Relaxed structures: InNiO3

Films of InNiO3 with (11-20) faces were cut to different thicknesses. Each has the bulk's composition, and bare surfaces. Indices refer to the conventional cell of the ordered crystal (R3c). The in-plane lattice was held at the bulk's, and all atoms relaxed.

The (11-20) surface of InNiO3 (R3c), 5.2 Å film, spin-polarized, relaxed in r2SCAN:
20
Lattice="7.49 -0.0269 0 -0.2503 5.3849 0 0 0 17.7525" pbc="T T F"
O 7.094 4.448 6.756
O 3.339 0.865 6.905
O 5.519 2.304 6.978
In 5.557 0.213 7.427
Ni 7.178 2.856 7.641
Ni 3.728 2.497 7.71
In 1.402 5.301 7.686
O 1.849 3.126 7.935
O 7.381 1.132 8.349
O 4.337 4.077 8.507
O 4.462 1.384 9.246
O 7.256 3.825 9.404
O 1.974 0.434 9.818
Ni 3.602 5.19 10.042
Ni 7.303 0.163 10.111
In 1.527 2.609 10.066
In 5.431 2.905 10.325
O 3.214 3.558 10.847
O 5.394 4.996 10.774
O 7.219 1.755 10.997

The (11-20) surface of InNiO3 (R3c), 5.2 Å film, spin-polarized, relaxed in PBEsol:
20
Lattice="7.4596 0.0001 0 -0.23 5.3505 0 0 0 17.7525" pbc="T T F"
O 7.087 4.432 6.763
O 3.349 0.879 6.879
O 5.493 2.336 6.987
In 5.521 0.223 7.415
Ni 7.152 2.856 7.649
Ni 3.714 2.501 7.716
In 1.44 5.277 7.68
O 1.846 3.111 7.935
O 7.356 1.155 8.309
O 4.328 4.051 8.525
O 4.443 1.376 9.227
O 7.241 3.83 9.443
O 1.961 0.435 9.818
Ni 3.599 5.176 10.036
Ni 7.267 0.181 10.103
In 1.555 2.602 10.072
In 5.406 2.898 10.337
O 5.378 5.011 10.766
O 3.234 3.555 10.873
O 7.202 1.757 10.99

The (11-20) surface of InNiO3 (R3c), 7.8 Å film, spin-polarized, relaxed in r2SCAN:
30
Lattice="7.49 -0.0269 0 -0.2503 5.3849 0 0 0 20.3488" pbc="T T F"
O 3.423 0.851 6.765
O 7.122 4.511 6.783
O 5.494 2.334 6.885
In 5.508 0.201 7.448
In 1.526 0.384 7.531
Ni 3.755 2.476 7.625
Ni 7.075 2.883 7.651
O 1.896 2.593 7.981
O 7.179 1.17 8.452
O 4.256 4.084 8.526
O 4.359 1.469 9.179
O 7.055 3.665 9.375
O 1.697 5.228 9.542
In 1.537 3.018 10.037
Ni 3.824 -0.001 10.14
Ni 0.079 0.012 10.209
In 5.282 3.004 10.312
O 5.442 5.214 10.807
O 3.31 3.679 10.974
O 0.614 1.483 11.17
O 0.511 4.098 11.823
O 3.434 1.183 11.897
O 5.641 2.579 12.368
Ni 0.01 2.489 12.724
Ni 3.33 2.896 12.698
In 5.271 0.37 12.817
In 1.763 0.215 12.9
O 1.749 2.347 13.464
O 7.168 0.837 13.583
O 3.377 4.525 13.566

The (11-20) surface of InNiO3 (R3c), 7.8 Å film, spin-polarized, relaxed in PBEsol:
30
Lattice="7.4596 0.0001 0 -0.23 5.3505 0 0 0 20.3488" pbc="T T F"
O 3.424 0.858 6.75
O 7.104 4.504 6.77
O 5.471 2.349 6.878
In 5.479 0.202 7.434
In 1.524 0.386 7.526
Ni 3.756 2.472 7.63
Ni 7.022 2.901 7.67
O 1.918 2.572 7.986
O 7.138 1.19 8.462
O 4.254 4.061 8.542
O 4.353 1.465 9.174
O 7.057 3.685 9.372
O 1.709 5.205 9.545
In 1.562 2.998 10.034
Ni 0.063 0.034 10.194
Ni 3.793 0.034 10.155
In 5.292 2.998 10.314
O 5.439 5.205 10.803
O 3.327 3.685 10.977
O 0.623 1.465 11.175
O 0.525 4.061 11.807
O 3.409 1.19 11.887
O 5.648 2.573 12.363
Ni 0.027 2.472 12.718
Ni 3.293 2.901 12.679
In 5.254 0.386 12.823
In 1.749 0.202 12.915
O 1.741 2.349 13.471
O 7.154 0.858 13.599
O 3.374 4.504 13.578

The (11-20) surface of InNiO3 (R3c), 10.4 Å film, spin-polarized, relaxed in r2SCAN:
40
Lattice="7.49 -0.0269 0 -0.2503 5.3849 0 0 0 22.9452" pbc="T T F"
O 3.392 0.852 6.745
O 7.107 4.515 6.77
O 5.473 2.335 6.898
In 5.486 0.208 7.448
In 1.505 0.376 7.528
Ni 3.714 2.47 7.608
Ni 7.08 2.88 7.639
O 1.858 2.591 7.984
O 7.158 1.164 8.466
O 4.201 4.091 8.508
O 4.3 1.45 9.164
O 7.068 3.681 9.35
O 1.678 5.234 9.543
In 1.552 3.027 10.067
Ni 0.08 0.039 10.191
In 5.249 3.028 10.198
Ni 3.545 5.352 10.154
O 5.463 5.206 10.747
O 3.304 3.649 11.061
O 0.571 1.543 11.206
O 0.446 4.235 11.739
O 3.429 0.957 11.885
O 5.589 2.514 12.199
In 5.374 0.336 12.748
Ni -0.045 2.731 12.755
Ni 3.67 2.659 12.791
In 1.677 0.335 12.878
O 1.803 2.541 13.402
O 7.193 0.988 13.596
O 4.175 4.143 13.781
O 4.327 1.399 14.437
O 7.033 3.856 14.479
O 1.733 5.283 14.961
Ni 7.205 0.188 15.306
Ni 3.589 5.162 15.337
In 1.38 3.069 15.417
In 5.361 2.9 15.497
O 5.347 5.028 16.048
O 7.232 1.823 16.175
O 3.267 3.545 16.2

The (11-20) surface of InNiO3 (R3c), 10.4 Å film, spin-polarized, relaxed in PBEsol:
40
Lattice="7.4596 0.0001 0 -0.23 5.3505 0 0 0 22.9452" pbc="T T F"
O 3.394 0.869 6.734
O 7.1 4.499 6.764
O 5.458 2.361 6.922
In 5.463 0.211 7.446
In 1.512 0.365 7.526
Ni 3.703 2.475 7.62
Ni 7.063 2.883 7.662
O 1.843 2.582 7.979
O 7.131 1.165 8.493
O 4.178 4.082 8.535
O 4.3 1.439 9.156
O 7.063 3.698 9.356
O 1.697 5.216 9.556
In 1.568 3.009 10.067
Ni 0.066 0.062 10.192
In 5.25 3.013 10.195
Ni 3.54 5.335 10.158
O 5.451 5.192 10.74
O 3.311 3.631 11.079
O 0.563 1.556 11.226
O 0.448 4.231 11.72
O 3.426 0.955 11.866
O 5.566 2.517 12.205
In 5.365 0.338 12.75
Ni -0.049 2.737 12.753
Ni 3.655 2.66 12.787
In 1.683 0.333 12.878
O 1.812 2.541 13.389
O 7.178 1.023 13.59
O 4.185 4.115 13.79
O 4.293 1.407 14.41
O 7.016 3.84 14.452
O 1.728 5.257 14.966
Ni 7.178 0.208 15.284
Ni 3.588 5.151 15.325
In 1.397 3.04 15.42
In 5.348 2.886 15.499
O 5.343 5.036 16.023
O 7.215 1.824 16.181
O 3.279 3.544 16.212
